Relaxed structures: HfTaC2

In HfTaC2, one Hf atom in 9 (site 1 of 3) was replaced by Mn, Zr or Nb. All runs used one cell of 36 atoms, in which the atoms and the lattice relaxed.

HfTaC2 (P3m1), relaxed in r2SCAN (VASP):
{"group": "P3m1", "cell": {"a": 3.213, "c": 15.75}, "sites": [["C", "1a", 0, 0, 0.2545], ["C", "1a", 0, 0, 0.7492], ["C", "1b", "1/3", "2/3", 0.0821], ["C", "1b", "1/3", "2/3", 0.588], ["C", "1c", "2/3", "1/3", 0.4158], ["C", "1c", "2/3", "1/3", 0.9103], ["Hf", "1a", 0, 0, 0.5014], ["Hf", "1a", 0, 0, 0.9977], ["Hf", "1c", "2/3", "1/3", 0.1679], ["Ta", "1b", "1/3", "2/3", 0.3346], ["Ta", "1b", "1/3", "2/3", 0.8295], ["Ta", "1c", "2/3", "1/3", 0.6691]]}

HfTaC2 (P3m1), relaxed in PBEsol (VASP):
{"group": "P3m1", "cell": {"a": 3.194, "c": 15.672}, "sites": [["C", "1a", 0, 0, 0.2546], ["C", "1a", 0, 0, 0.7492], ["C", "1b", "1/3", "2/3", 0.0822], ["C", "1b", "1/3", "2/3", 0.5881], ["C", "1c", "2/3", "1/3", 0.4156], ["C", "1c", "2/3", "1/3", 0.9102], ["Hf", "1a", 0, 0, 0.5015], ["Hf", "1a", 0, 0, 0.9976], ["Hf", "1c", "2/3", "1/3", 0.1679], ["Ta", "1b", "1/3", "2/3", 0.3348], ["Ta", "1b", "1/3", "2/3", 0.8296], ["Ta", "1c", "2/3", "1/3", 0.6688]]}

Mn substituting for Hf (site 1 of 3) in HfTaC2 (P3m1), 1 in 9, spin-polarized, relaxed in r2SCAN (VASP) (doubtful: the run may have ended in a false, metastable or unconverged electronic or spin state):
{"group": "P31m", "cell": {"a": 5.536, "c": 15.687}, "sites": [["C", "1a", 0, 0, 0.2518], ["C", "1a", 0, 0, 0.7515], ["C", "2b", "1/3", "2/3", 0.2533], ["C", "2b", "1/3", "2/3", 0.7508], ["C", "3c", 0, 0.3298, 0.9123], ["C", "3c", 0, 0.3334, 0.4148], ["C", "3c", 0, 0.6669, 0.5884], ["C", "3c", 0, 0.6732, 0.0797], ["Hf", "1a", 0, 0, 0.5007], ["Hf", "2b", "1/3", "2/3", 0.5023], ["Hf", "2b", "1/3", "2/3", 0.9954], ["Hf", "3c", 0, 0.3349, 0.1637], ["Mn", "1a", 0, 0, 0.0091], ["Ta", "3c", 0, 0.3294, 0.6701], ["Ta", "3c", 0, 0.6655, 0.3334], ["Ta", "3c", 0, 0.6754, 0.8321]]}

Zr substituting for Hf (site 1 of 3) in HfTaC2 (P3m1), 1 in 9, relaxed in r2SCAN (VASP):
{"group": "P31m", "cell": {"a": 5.57, "c": 15.767}, "sites": [["C", "1a", 0, 0, 0.2549], ["C", "1a", 0, 0, 0.7488], ["C", "2b", "1/3", "2/3", 0.2549], ["C", "2b", "1/3", "2/3", 0.7488], ["C", "3c", 0, 0.3333, 0.4159], ["C", "3c", 0, 0.3359, 0.9094], ["C", "3c", 0, 0.6645, 0.0829], ["C", "3c", 0, 0.6667, 0.5879], ["Hf", "1a", 0, 0, 0.5015], ["Hf", "2b", "1/3", "2/3", 0.5014], ["Hf", "2b", "1/3", "2/3", 0.9979], ["Hf", "3c", 0, 0.3331, 0.1683], ["Ta", "3c", 0, 0.3336, 0.6687], ["Ta", "3c", 0, 0.6663, 0.8291], ["Ta", "3c", 0, 0.6665, 0.3349], ["Zr", "1a", 0, 0, 0.9974]]}

Zr substituting for Hf (site 1 of 3) in HfTaC2 (P3m1), 1 in 9, relaxed in PBEsol (VASP):
{"group": "P31m", "cell": {"a": 5.536, "c": 15.687}, "sites": [["C", "1a", 0, 0, 0.2549], ["C", "1a", 0, 0, 0.7489], ["C", "2b", "1/3", "2/3", 0.2549], ["C", "2b", "1/3", "2/3", 0.7489], ["C", "3c", 0, 0.3333, 0.4157], ["C", "3c", 0, 0.3355, 0.9095], ["C", "3c", 0, 0.6648, 0.0829], ["C", "3c", 0, 0.6667, 0.588], ["Hf", "1a", 0, 0, 0.5016], ["Hf", "2b", "1/3", "2/3", 0.5016], ["Hf", "2b", "1/3", "2/3", 0.9976], ["Hf", "3c", 0, 0.3331, 0.1682], ["Ta", "3c", 0, 0.3334, 0.6685], ["Ta", "3c", 0, 0.6665, 0.335], ["Ta", "3c", 0, 0.6666, 0.8292], ["Zr", "1a", 0, 0, 0.9973]]}

Nb substituting for Hf (site 1 of 3) in HfTaC2 (P3m1), 1 in 9, relaxed in r2SCAN (VASP):
{"group": "P31m", "cell": {"a": 5.553, "c": 15.729}, "sites": [["C", "1a", 0, 0, 0.2535], ["C", "1a", 0, 0, 0.7504], ["C", "2b", "1/3", "2/3", 0.2539], ["C", "2b", "1/3", "2/3", 0.7497], ["C", "3c", 0, 0.3321, 0.9115], ["C", "3c", 0, 0.3336, 0.4153], ["C", "3c", 0, 0.6666, 0.5883], ["C", "3c", 0, 0.6701, 0.0809], ["Hf", "1a", 0, 0, 0.5016], ["Hf", "2b", "1/3", "2/3", 0.5013], ["Hf", "2b", "1/3", "2/3", 0.9974], ["Hf", "3c", 0, 0.334, 0.1669], ["Nb", "1a", 0, 0, 0.9975], ["Ta", "3c", 0, 0.3346, 0.6692], ["Ta", "3c", 0, 0.6647, 0.831], ["Ta", "3c", 0, 0.6664, 0.3342]]}

Nb substituting for Hf (site 1 of 3) in HfTaC2 (P3m1), 1 in 9, relaxed in PBEsol (VASP):
{"group": "P31m", "cell": {"a": 5.52, "c": 15.644}, "sites": [["C", "1a", 0, 0, 0.2535], ["C", "1a", 0, 0, 0.7505], ["C", "2b", "1/3", "2/3", 0.2539], ["C", "2b", "1/3", "2/3", 0.7498], ["C", "3c", 0, 0.3315, 0.9116], ["C", "3c", 0, 0.3335, 0.4152], ["C", "3c", 0, 0.6667, 0.5884], ["C", "3c", 0, 0.6705, 0.0808], ["Hf", "1a", 0, 0, 0.5015], ["Hf", "2b", "1/3", "2/3", 0.5014], ["Hf", "2b", "1/3", "2/3", 0.9972], ["Hf", "3c", 0, 0.3341, 0.1669], ["Nb", "1a", 0, 0, 0.9975], ["Ta", "3c", 0, 0.3339, 0.6692], ["Ta", "3c", 0, 0.6653, 0.831], ["Ta", "3c", 0, 0.6665, 0.3343]]}
